Hexagonal Ti6RhTe2 from first principles

Ti6RhTe2 was derived from Ti6PtTe2 (P-62m) by replacing Pt by Rh.

Structure relaxed by r2SCAN in our DFT code. Relaxed separately: PBEsol (our DFT code).

Computing times, on virtual CPUs of a shared AMD EPYC server
Method | k-points | One run
r2SCAN (our DFT code) | 5×5×9 | 44 s on 1 CPU
PBEsol (our DFT code) | 5×5×9 | 26 s on 1 CPU
SCAN (VASP) | 5×5×9 | not given
mBEEF (VASP) | 5×5×9 | not given
HSE06 (our DFT code) | 5×5×9 | 54 s on 6 CPUs
HSE06 (VASP) | 6×6×10 | not given
One run is the wall time to compute the 9-atom cell from scratch, at fixed geometry with those k-points, plus any analysis of its bands, orbitals and charges, which differs between methods. HSE06 (VASP) takes its exact exchange from every second k-point along each axis.

The resistivity is only the part that phonons cause in a perfect, ordered crystal, by the Boltzmann equation with harmonic phonons and no thermal expansion. In tests, half of 74 compounds measured 1.1 to 2 times r2SCAN's value, or 1.2 to 2.1 times PBEsol's, in part from their defects. A quarter measured more, carbides often several times as much, and a few about a third less than was computed. With a mean free path under about 3 nm a real metal's resistivity begins to saturate. That is left out, and may be why PBEsol puts titanium's and vanadium's about 25% high. Vanadium's is 60% high in r2SCAN, which makes its coupling too strong. The mean over directions is the inverse of the mean conductivity, and is near a polycrystal's value.

The crystal is hexagonal (P-62m). Its primitive cell in extended XYZ format, in Å:
9
Lattice="7.2924 0 0 -3.6462 6.3154 0 0 0 3.4852" pbc="T T T"
Ti 2.948 0 0
Ti 2.172 3.762 0
Ti -1.474 2.553 0
Ti 5.486 0 1.743
Ti 0.903 1.565 1.743
Ti -2.743 4.751 1.743
Te 0 4.21 1.743
Te 3.646 2.105 1.743
Rh 0 0 0

At 0 K, r2SCAN finds no imaginary vibration in a supercell of 144 atoms.

Method | Formation energy (eV/atom) | Volume per atom (Å³) | Resistivity from phonons at 300 K (mean over directions), in μΩ cm | Bulk modulus (GPa)
r2SCAN | −0.552 | 17.83 | 82.3 | n/a
PBEsol | −0.541 | 17.36 | 79.7 | 136

It has no band gap in r2SCAN, and the states at the Fermi level are mainly Ti d. It has none in HSE06 either.